Trigonal Co3In2P2 from first principles

Co3In2P2 was derived from Co3In2S2 (R-3m) by replacing S by P.

How was it computed?
The DFT code relaxed the cell in PBEsol, with the DFT code's soft PAW datasets, plane waves to 420 eV, Gaussian smearing of 0.1 eV. That geometry also served for r2SCAN.

Computing times, on virtual CPUs of a shared Intel Xeon (Granite Rapids) server
Method | k-points | One run
PBEsol | 9×9×9 | 73 s on 1 CPU
r2SCAN | 9×9×9 | 2.4 min on 1 CPU
One run is the wall time to compute the 7-atom cell from scratch, at fixed geometry with those k-points, plus any analysis of its bands, orbitals and charges, which differs between methods.

The density of states is a broadened average over interpolated bands, and can be 20% or more from the value at the Fermi level itself. The properties listed below are for a state with no moment on Co. The formation energy's elemental references include orthorhombic P.

Where are the atoms?
The crystal is trigonal (R-3m). Its primitive cell in POSCAR format:
Co3In2P2
1.0
2.5972 1.4995 4.4825
-2.5972 1.4995 4.4825
0 -2.9989 4.4825
P Co In
2 3 2
Direct
0.7175 0.7175 0.7175
0.2825 0.2825 0.2825
0 0 0.5
0.5 0 0
0 0.5 0
0.5 0.5 0.5
0 0 0

What does the calculation predict?
Method | Formation energy (eV/atom) | Volume per atom (Å³) | Density of states at E_F (states/eV per atom)
PBEsol | −0.172 | 14.96 | 0.94
r2SCAN | n/a | n/a | 0.85

It has no band gap in PBEsol, and the states at the Fermi level are mainly Co d.